Relaxed structures: AlPO4

One point defect at a time was put into strained AlPO4: P vacancy; Al-on-P antisite; Cu interstitial. The perfect cell has 48 atoms. Its lattice was held, and the atoms relaxed.

AlPO4 (I-4), under -1.5% of biaxial strain in the (001) plane, relaxed in PBEsol:
{"group": "I-4", "cell": {"a": 4.961, "c": 7.458}, "sites": [["Al", "2d", 0, 0.5, 0.75], ["O", "8g", 0.1066, 0.2308, 0.8827], ["P", "2a", 0, 0, 0]]}

A neutral P vacancy in AlPO4 (I-4), under -1.5% of biaxial strain in the (001) plane, 48-atom cell, spin-polarized, relaxed in PBEsol:
47
Lattice="-9.9216 0 0 0 -9.9216 0 4.9608 4.9608 7.4577" pbc="T T T"
O -0.298 -9.09 0.791
O -5.568 -8.771 0.827
O -9.387 -6.14 0.763
O -4.45 -6.118 0.775
O -5.508 -3.828 0.846
O -4.495 -1.142 0.825
O -0.363 -3.747 0.888
O -9.057 -0.883 1.294
Al 0.066 -7.541 1.705
Al -4.997 -7.432 1.788
Al -4.952 -2.492 1.828
Al 0.093 -2.407 1.923
O -1.383 -7.075 2.572
O -3.691 -8.005 2.795
O -6.303 -6.853 2.789
O -3.57 -3.013 2.756
O 1.311 -7.851 2.879
O 1.429 -3.034 2.897
O -6.21 -1.964 2.908
O -1.228 -2.158 3.043
P -2.482 -7.464 3.571
P -7.416 -7.371 3.709
P -7.372 -2.462 3.776
P -2.537 -2.496 3.766
O -2.924 -6.235 4.379
O -3.065 -1.226 4.45
O -6.888 1.376 4.544
O -1.942 1.378 4.516
O 2.069 -6.236 4.644
O 1.996 -1.293 4.601
O 3.077 -3.562 4.716
O -2.312 -3.56 4.852
Al -2.481 0.041 5.497
Al 2.485 0.073 5.564
Al -2.671 -5.068 5.652
Al 2.516 -4.9 5.679
O 1.061 -4.435 6.535
O -1.151 -0.494 6.492
O -3.791 0.552 6.519
O 1.127 0.582 6.536
O -1.246 -5.495 6.567
O 3.795 -0.397 6.604
O -4.121 -5.076 6.774
O 3.754 4.41 6.856
P -0.083 -4.962 7.417
P -0.016 0.016 7.392
P -4.917 0.051 7.431

A neutral Al-on-P antisite in AlPO4 (I-4), under -1.5% of biaxial strain in the (001) plane, 48-atom cell, spin-polarized, relaxed in PBEsol:
{"group": "I-4", "cell": {"a": 9.922, "c": 14.915}, "sites": [["Al", "2b", 0, 0, 0.5], ["Al", "8g", 0.0025, 0.2508, 0.3662], ["Al", "8g", 0.0121, 0.751, 0.8768], ["O", "8g", 0.0449, 0.3813, 0.9436], ["O", "8g", 0.045, 0.3812, 0.4393], ["O", "8g", 0.0623, 0.8887, 0.9417], ["O", "8g", 0.0645, 0.8871, 0.4233], ["O", "8g", 0.1202, 0.1972, 0.8083], ["O", "8g", 0.1211, 0.6929, "7/24"], ["O", "8g", 0.15, 0.193, 0.3153], ["O", "8g", 0.1505, 0.6962, 0.8147], ["P", "2a", 0, 0, 0], ["P", "4f", 0, 0.5, 0.0022], ["P", "8g", 0.2427, 0.2442, 0.754]]}

A neutral Cu interstitial in AlPO4 (I-4), under -1.5% of biaxial strain in the (001) plane, 48-atom cell, spin-polarized, relaxed in PBEsol:
49
Lattice="-9.9216 0 0 0 -9.9216 0 4.9608 4.9608 7.4577" pbc="T T T"
P 0.015 -4.986 0.078
P -4.997 -4.88 0.079
O -5.545 -8.659 0.804
O -9.368 -1.23 0.77
O -0.521 -8.853 0.906
O 0.548 -6.177 0.89
O -5.532 -3.703 0.911
O -4.453 -1.03 0.887
O -4.512 -6.007 1.001
O -0.467 -3.874 1.018
Al -0.031 -7.492 1.883
Al -5.05 -7.391 1.914
Al 0.068 -2.472 1.907
Al -4.948 -2.376 1.884
Cu -7.429 0.064 1.894
O -1.427 -6.952 2.779
O -3.556 -2.909 2.788
O -3.73 -7.968 2.9
O -6.404 -6.887 2.896
O 1.423 -2.953 2.896
O -1.253 -1.888 2.888
O -6.202 -1.871 3
O 1.221 1.953 3.015
P -2.544 -7.43 3.715
P -2.436 -2.418 3.715
P 2.53 -2.423 3.816
P 2.408 2.519 3.823
O -3.027 -6.247 4.564
O 1.877 -6.226 4.65
O -1.949 -3.589 4.577
O -2.976 -1.292 4.607
O -2.003 1.376 4.62
O 3.059 -3.586 4.664
O 1.967 -1.313 4.714
O 2.971 1.423 4.739
Al -2.49 -4.923 5.56
Al 2.468 -4.911 5.625
Al -2.49 0.037 5.625
Al 2.47 0.046 5.692
O -1.121 -5.43 6.522
O -3.857 -4.424 6.527
O 3.789 -5.51 6.586
O 1.149 -4.328 6.602
O -1.155 -0.454 6.634
O -3.824 0.519 6.641
O 3.799 -0.501 6.675
O 1.141 0.574 6.686
P -0.018 -4.874 7.434
P -4.961 4.929 7.43
